Relaxed structures: Ga2AlAs3

One point defect at a time was put into strained Ga2AlAs3: Ga-on-As antisite (next to 1 Al and 3 Ga); Al vacancy; As-on-Ga antisite (site 2 of 2). The perfect cell has 24 atoms. Its lattice was held, and the atoms relaxed.

Ga2AlAs3 (P3m1), under +3% of biaxial strain in the (0001) plane ({111} on the underlying cubic axes), relaxed in PBEsol (GPAW):
{"group": "P3m1", "cell": {"a": 4.144, "c": 9.701}, "sites": [["Al", "1a", 0, 0, 0.0026], ["As", "1a", 0, 0, 0.7487], ["As", "1b", "1/3", "2/3", 0.4147], ["As", "1c", "2/3", "1/3", 0.0801], ["Ga", "1b", "1/3", "2/3", 0.6687], ["Ga", "1c", "2/3", "1/3", 0.3352]]}

A neutral Ga-on-As antisite (next to 1 Al and 3 Ga) in Ga2AlAs3 (P3m1), under +3% of biaxial strain in the (0001) plane ({111} on the underlying cubic axes), 24-atom cell, spin-polarized, relaxed in PBEsol (GPAW):
{"group": "P3m1", "cell": {"a": 8.288, "c": 9.701}, "sites": [["Al", "1a", 0, 0, 0.9902], ["Al", "3d", 0.5002, 0.0004, 0.9983], ["As", "1b", "1/3", "2/3", 0.9241], ["As", "1c", "2/3", "1/3", 0.5832], ["As", "3d", 0.0002, 0.5001, 0.2524], ["As", "3d", 0.1674, 0.3347, 0.5865], ["As", "3d", 0.3346, 0.1673, 0.9186], ["Ga", "1a", 0, 0, 0.2488], ["Ga", "1b", "1/3", "2/3", 0.6698], ["Ga", "1c", "2/3", "1/3", 0.33], ["Ga", "3d", 0.1661, 0.3322, 0.332], ["Ga", "3d", 0.3343, 0.1672, 0.6635]]}

A neutral Al vacancy in Ga2AlAs3 (P3m1), under +3% of biaxial strain in the (0001) plane ({111} on the underlying cubic axes), 24-atom cell, relaxed in PBEsol (GPAW):
{"group": "P3m1", "cell": {"a": 8.288, "c": 9.701}, "sites": [["Al", "3d", 0.5007, 0.0014, 0.9979], ["As", "1a", 0, 0, 0.219], ["As", "1b", "1/3", "2/3", 0.9199], ["As", "1c", "2/3", "1/3", 0.589], ["As", "3d", 0.0017, 0.5008, 0.2536], ["As", "3d", 0.1649, 0.3299, 0.584], ["As", "3d", 0.3255, 0.1628, 0.9271], ["Ga", "1b", "1/3", "2/3", 0.6612], ["Ga", "1c", "2/3", "1/3", 0.332], ["Ga", "3d", 0.161, 0.3221, 0.3254], ["Ga", "3d", 0.3311, 0.1655, 0.6725]]}

A neutral As-on-Ga antisite (site 2 of 2) in Ga2AlAs3 (P3m1), under +3% of biaxial strain in the (0001) plane ({111} on the underlying cubic axes), 24-atom cell, relaxed in PBEsol (GPAW):
{"group": "P3m1", "cell": {"a": 8.288, "c": 9.701}, "sites": [["Al", "1b", "1/3", "2/3", 0.9961], ["Al", "3d", 0.3352, 0.1676, 0.997], ["As", "1a", 0, 0, 0.3246], ["As", "1a", 0, 0, 0.5861], ["As", "1b", "1/3", "2/3", 0.2503], ["As", "1c", "2/3", "1/3", 0.9173], ["As", "3d", 0.0001, 0.5001, 0.5872], ["As", "3d", 0.166, 0.332, 0.9203], ["As", "3d", 0.35, 0.175, 0.2513], ["Ga", "1c", "2/3", "1/3", 0.6629], ["Ga", "3d", 0.0029, 0.5015, 0.3342], ["Ga", "3d", 0.1678, 0.3355, 0.6642]]}
